CaZn2P (Cm)

This crystal was derived from CaAu2P (Cm) by replacing Au by Zn.

Method
The geometry is from PBEsol (our DFT code, 420 eV cutoff) under symmetry constraints. Values from the hybrid HISS (our DFT code) follow a separate relaxation.

Computing times, on virtual CPUs of a shared AMD EPYC server
Method | k-points | One run
PBEsol (our DFT code) | 9×9×9 | 45 s on 1 CPU
r2SCAN (our DFT code) | 9×9×9 | 49 s on 1 CPU
HISS (our DFT code) | 7×7×7 | 76 s on 2 CPUs
One run is the wall time to compute the 4-atom cell from scratch, at fixed geometry with those k-points, plus any analysis of its bands, orbitals and charges, which differs between methods.

A machine-learned potential finds that this structure, once disturbed, distorts and gains at least 31 meV per atom. The formation energy's elemental references include orthorhombic P. The plasma energy is the unscreened one, from the bands' slopes on the Fermi surface, which was sampled on a fine grid of its own, and not on the k-mesh. It is not the plasmon's energy, which is shifted by transitions between bands. Among metals that have been measured, Drude fits to optical data mostly come within 10% of such values for simple and noble metals. They are up to about 40% lower for transition metals and their compounds, and lower still for strongly correlated ones. The mean over directions is a root mean square. The product ρλ of resistivity and mean free path follows from the Fermi surface alone, which was sampled on a fine grid of its own, and not on the k-mesh. It assumes one mean free path λ for all electrons, and gives neither ρ nor λ by itself. The smaller it is, the less resistivity a thin film's or wire's surfaces add. As a guide to real films it is rough: among metals that have been measured, fits to resistivity against thickness match it for some, and are larger for most, at times tenfold. The mean over directions is a harmonic one. HISS tends to make a metal's bands too wide and its moments too large, so a GGA is often nearer to measurement. HISS is a doubly range-separated hybrid on PBE, with exact exchange only at middle range.

Structure
The crystal is monoclinic (Cm). Its primitive cell in JSON:
{"lattice_angstrom": [[5.301, -2.0231, -0.0281], [5.301, 2.0231, -0.0281], [-1.7286, 0.0, 3.6863]], "species": ["P", "Ca", "Zn", "Zn"], "fractional": [[0.2513, 0.2513, 0.7262], [0.9989, 0.9989, 0.9983], [0.6297, 0.6297, 0.6439], [0.3729, 0.3729, 0.3608]]}

Properties
Method | Formation energy (eV/atom) | Volume per atom (Å³) | Drude plasma energy (mean over directions), in eV | Resistivity times mean free path, ρλ (mean over directions), in 10⁻¹⁶ Ω m²
PBEsol | −0.416 | 19.72 | 3.90 | 21.3
HISS | n/a | 20.64 | n/a | n/a

It has no band gap in PBEsol, and the states at the Fermi level are mainly Ca d, Zn p and Ca s. It has none in HISS either. Rev-vdW-DF2 in the program VASP has no result, as it relaxes the crystal to another structure. The hybrid HSE06 in our DFT code has no result, as it relaxes the crystal to another structure.

Stability
At 0 K, PBEsol finds almost no stiffness against one strain. r2SCAN in our DFT code relaxes the crystal into a higher symmetry, or very nearly so.